Computed properties of KLuC4 (C2)

KLuC4 was modelled from CsScC4 (C2; itself made from SrC2 by substitution) by replacing Cs by K, then replacing Sc by Lu.

GPAW relaxed the cell in PBEsol, with GPAW's PBE PAW data sets, plane waves to 550 eV, Gaussian smearing of 0.02 eV. That geometry also served for the hybrid r2SCANh (VASP) and rSCAN (VASP). A copy was also relaxed with the machine-learned potential PET-OMat-S.

Computing times, on virtual CPUs of a shared server
Method | k-points | One run
PBEsol (GPAW) | 7×7×4 | 90 s on 2 CPUs
rSCAN (VASP) | 7×7×4 | not given
r2SCANh (VASP) | 4×4×2 | not given
PET-OMat-S | n/a | under 1 s on 1 CPU
One run is the wall time to compute the 6-atom cell from scratch, at fixed geometry with those k-points, plus any analysis of its bands, orbitals and charges, which differs between methods.

A machine-learned potential finds that this structure, once disturbed, distorts and gains at least 12 meV per atom. The formation energy's elemental references include diamond-cubic C.

{"space_group": "C2 (No. 5)", "abc_angstrom": [6.243, 4.678, 7.27], "angles": [90, 107.71, 90], "sites": [["C", "4c", 0.2051, 0.8796, 0.1684], ["C", "4c", 0.2485, 0.6225, 0.2172], ["Lu", "2a", 0, 0.2897, 0], ["K", "2b", 0, 0.706, 0.5]]}

Lu has 8 C at 2.42 to 2.66 Å.

Property | Method and value
Band gap (eV) | PBEsol gives 2.07, r2SCANh gives 3.17, rSCAN gives 2.44
Formation energy (eV/atom) | PBEsol gives 0.286, PET-OMat-S gives 0.117
Volume per atom (Å³) | PBEsol gives 16.86, PET-OMat-S gives 17.84
Harmonic-mean electron mass (m_e) | PBEsol gives 0.690
Harmonic-mean hole mass (m_e) | PBEsol gives 1.48

In PBEsol the gap is direct; the valence edge is mainly C p; the conduction edge is mainly Lu d and C p.

At 0 K, PET-OMat-S finds almost no stiffness against one strain. In PBEsol it is unstable against its elements.